Crystal record: V2WTa (Fm-3m)

V2WTa was derived from V2WMo (Fm-3m) by replacing Mo by Ta.

Method
Structure relaxed by PBEsol in the program Quantum ESPRESSO. Relaxed separately: the machine-learned potential PET-OMat-S, r2SCAN (GPAW) and PBE (GPAW).

Computing times, on virtual CPUs of a shared server
Method | k-points | One run
PBEsol (Quantum ESPRESSO) | 10×10×10 | not given
PBE (GPAW) | 10×10×10 | 54 s on 2 CPUs
r2SCAN (GPAW) | 10×10×10 | 2.5 min on 2 CPUs
PET-OMat-S | n/a | under 1 s on 1 CPU
One run is the wall time to compute the 4-atom cell from scratch, at fixed geometry with those k-points, plus any analysis of its bands, orbitals and charges, which differs between methods.

The density of states is a broadened average over interpolated bands, and can be 20% or more from the value at the Fermi level itself. The Fermi velocity is from interpolated bands, which at times puts it 10 to 20% too low.

Structure
data_V2WTa
_symmetry_space_group_name_H-M 'Fm-3m'
_symmetry_Int_Tables_number 225
_cell_length_a 6.171
_cell_length_b 6.171
_cell_length_c 6.171
_cell_angle_alpha 90
_cell_angle_beta 90
_cell_angle_gamma 90
loop_
_atom_site_label
_atom_site_fract_x
_atom_site_fract_y
_atom_site_fract_z
V1 0.25 0.25 0.25
Ta1 0 0 0.5
W1 0 0 0

Properties
Property | Method and value
Formation energy (eV/atom) | PBEsol gives −0.025, PET-OMat-S gives −0.009, r2SCAN gives −0.015, PBE gives −0.013
Volume per atom (Å³) | PBEsol gives 14.69, PET-OMat-S gives 15.24, r2SCAN gives 15.15, PBE gives 15.28
Bulk modulus (GPa) | PBEsol gives 232, PET-OMat-S gives 201, PBE gives 214
Density of states at E_F (states/eV per atom) | PBEsol gives 1.23, r2SCAN gives 1.24, PBE gives 1.30
Shear modulus (GPa) | PBEsol gives 60, PET-OMat-S gives 29, PBE gives 56
Debye temperature from elasticity (K) | PBEsol gives 293, PET-OMat-S gives 206, PBE gives 286
Highest phonon at Γ (cm⁻¹) | PET-OMat-S gives 246, PBE gives 251
Mean Fermi velocity (10⁵ m/s) | PBEsol gives 4.9, r2SCAN gives 4.8, PBE gives 4.6

It has no band gap in PBEsol.

Stability
At 0 K, PBEsol in the program VASP finds no imaginary vibration at the zone centre.